Relaxed structures: BaAu2SiS3Se

In BaAu2SiS3Se, every S atom was replaced by O or Te. Each began in the structure of BaAu2SiS3Se, and the atoms and the lattice relaxed within its symmetry.

BaAu2SiO3Se (P1), relaxed in PBEsol:
8
Lattice="5.3361 -0.143 -1.9057 2.4879 5.0605 -0.0435 0.9899 0.3675 5.2972" pbc="T T T"
O 5.927 3.313 -0.095
Au 4.148 2.244 0.341
Si 7.075 2.692 0.894
Se 2.554 0.972 1.626
O 6.561 2.272 2.396
Au 4.786 3.237 2.869
O 2.883 4.019 2.959
Ba 8.227 5.051 3.412

BaAu2SiTe3Se (P1), relaxed in PBEsol:
8
Lattice="7.0369 0.1104 0.0466 3.5184 5.9299 -0.0256 3.5453 -0.3723 5.7979" pbc="T T T"
Ba 6.894 0.305 0.263
Se 4.803 3.029 0.927
Au 6.988 3.751 1.853
Te 2.31 0.667 2.759
Si 3.606 2.852 2.894
Te 8.989 4.87 3.15
Au 7.047 1.561 3.757
Te 5.061 2.806 4.959
